Relaxed structures: PtSi2

In PtSi2, every Si atom was replaced by Al, Ge or Sn. Each began in the structure of PtSi2, and the atoms and the lattice relaxed within its symmetry.

PtSi2 (Pnnm), relaxed in LDA (VASP):
{"group": "Pnnm", "cell": {"a": 5.603, "b": 6.0, "c": 2.789}, "sites": [["Pt", "2a", 0, 0, 0], ["Si", "4g", 0.1627, 0.3763, 0]]}

PtSi2 (Pnnm), relaxed in r2SCAN+D3(BJ)+SOC (our DFT code):
{"group": "Pnnm", "cell": {"a": 5.602, "b": 6.015, "c": 2.799}, "sites": [["Pt", "2a", 0, 0, 0], ["Si", "4g", 0.1626, 0.3772, 0]]}

PtSi2 (Pnnm), relaxed in MS-B86bl (VASP):
{"group": "Pnnm", "cell": {"a": 5.628, "b": 6.033, "c": 2.79}, "sites": [["Pt", "2a", 0, 0, 0], ["Si", "4g", 0.162, 0.3765, 0]]}

PtGe2 (Pnnm), relaxed in r2SCAN+D3(BJ)+SOC (our DFT code):
{"group": "Pnnm", "cell": {"a": 5.74, "b": 6.213, "c": 2.923}, "sites": [["Ge", "4g", 0.1662, 0.3722, 0], ["Pt", "2a", 0, 0, 0]]}

PtGe2 (Pnnm), relaxed in MS-B86bl (VASP):
{"group": "Pnnm", "cell": {"a": 5.816, "b": 6.228, "c": 2.892}, "sites": [["Ge", "4g", 0.1657, 0.3722, 0], ["Pt", "2a", 0, 0, 0]]}

PtSn2 (Pnnm), unstable to distortion according to a learned potential, relaxed in LDA (VASP):
{"group": "Pnnm", "cell": {"a": 6.116, "b": 6.471, "c": 3.387}, "sites": [["Pt", "2a", 0, 0, 0], ["Sn", "4g", 0.1936, 0.3678, 0]]}

PtSn2 (Pnnm), unstable to distortion according to a learned potential, relaxed in r2SCAN+D3(BJ)+SOC (our DFT code):
{"group": "Pnnm", "cell": {"a": 6.113, "b": 6.501, "c": 3.447}, "sites": [["Pt", "2a", 0, 0, 0], ["Sn", "4g", 0.1948, 0.369, 0]]}

PtSn2 (Pnnm), unstable to distortion according to a learned potential, relaxed in MS-B86bl (VASP):
{"group": "Pnnm", "cell": {"a": 6.164, "b": 6.492, "c": 3.443}, "sites": [["Pt", "2a", 0, 0, 0], ["Sn", "4g", 0.1963, 0.3686, 0]]}

PtSn2 (Pnnm), unstable to distortion according to a learned potential, relaxed in HSE06 (our DFT code):
{"group": "Pnnm", "cell": {"a": 5.988, "b": 6.607, "c": 3.524}, "sites": [["Pt", "2a", 0, 0, 0], ["Sn", "4g", 0.1982, 0.3636, 0]]}

PtGe2 (Pnnm), held on the lattice of PtSi2, relaxed in r2SCAN (our DFT code):
{"group": "Pnnm", "cell": {"a": 5.624, "b": 6.044, "c": 2.822}, "sites": [["Ge", "4g", 0.163, 0.3727, 0], ["Pt", "2a", 0, 0, 0]]}

PtGe2 (Pnnm), held on the lattice of PtSi2, relaxed in PBEsol (our DFT code):
{"group": "Pnnm", "cell": {"a": 5.628, "b": 6.016, "c": 2.792}, "sites": [["Ge", "4g", 0.1625, 0.3719, 0], ["Pt", "2a", 0, 0, 0]]}

PtGe2 (Pnnm), held on the lattice of PtSi2, relaxed in LDA (VASP):
{"group": "Pnnm", "cell": {"a": 5.604, "b": 5.999, "c": 2.789}, "sites": [["Ge", "4g", 0.1626, 0.3715, 0], ["Pt", "2a", 0, 0, 0]]}

PtGe2 (Pnnm), held on the lattice of PtSi2, relaxed in r2SCAN+D3(BJ)+SOC (our DFT code):
{"group": "Pnnm", "cell": {"a": 5.602, "b": 6.015, "c": 2.799}, "sites": [["Ge", "4g", 0.1624, 0.3726, 0], ["Pt", "2a", 0, 0, 0]]}

PtGe2 (Pnnm), held on the lattice of PtSi2, relaxed in MS-B86bl (VASP):
{"group": "Pnnm", "cell": {"a": 5.628, "b": 6.032, "c": 2.79}, "sites": [["Ge", "4g", 0.1605, 0.3698, 0], ["Pt", "2a", 0, 0, 0]]}

PtGe2 (Pnnm), held on the lattice of PtSi2, relaxed in HSE06 (our DFT code):
{"group": "Pnnm", "cell": {"a": 5.639, "b": 6.012, "c": 2.788}, "sites": [["Ge", "4g", 0.163, 0.3729, 0], ["Pt", "2a", 0, 0, 0]]}
